Relaxed structures: CoSi

The outermost plane of Co on both faces of a (110) film of CoSi was replaced by Ni, Pd or Ir. The film has 10 atoms in its cell. They relaxed, at the in-plane lattice that an earlier step gave it.

A (110) film of CoSi, about 10 Å thick, spin-polarized, relaxed in PBE (Quantum ESPRESSO):
10
Lattice="2.7843 0 0 0 3.9375 0 0 0 20.8751" pbc="T T F"
Si 1.392 0 6.406
Co 0 1.969 6.629
Si 1.392 1.969 8.446
Co 0 0 8.531
Si 1.392 0 10.438
Co 0 1.969 10.438
Co 0 0 12.344
Si 1.392 1.969 12.429
Co 0 1.969 14.246
Si 1.392 0 14.469

A (110) film of CoSi, about 10 Å thick, with Ni for the outermost Co, spin-polarized, relaxed in PBE (Quantum ESPRESSO):
10
Lattice="2.7843 0 0 0 3.9375 0 0 0 21.0619" pbc="T T F"
Si 1.392 0 6.494
Ni 0 1.969 6.623
Si 1.392 1.969 8.532
Co 0 0 8.594
Si 1.392 0 10.531
Co 0 1.969 10.531
Co 0 0 12.468
Si 1.392 1.969 12.53
Ni 0 1.969 14.439
Si 1.392 0 14.568

A (110) film of CoSi, about 10 Å thick, with Pd for the outermost Co, relaxed in PBE (Quantum ESPRESSO):
10
Lattice="2.7843 0 0 0 3.9375 0 0 0 21.0619" pbc="T T F"
Pd 0 1.969 6.098
Si 1.392 0 6.523
Si 1.392 1.969 8.5
Co 0 0 8.63
Si 1.392 0 10.531
Co 0 1.969 10.531
Co 0 0 12.432
Si 1.392 1.969 12.562
Si 1.392 0 14.539
Pd 0 1.969 14.964

A (110) film of CoSi, about 10 Å thick, with Ir for the outermost Co, spin-polarized, relaxed in PBE (Quantum ESPRESSO):
10
Lattice="2.7843 0 0 0 3.9375 0 0 0 21.0619" pbc="T T F"
Si 1.392 0 6.168
Ir 0 1.969 6.541
Co 0 0 8.596
Si 1.392 1.969 8.577
Si 1.392 0 10.531
Co 0 1.969 10.531
Co 0 0 12.466
Si 1.392 1.969 12.485
Ir 0 1.969 14.521
Si 1.392 0 14.894
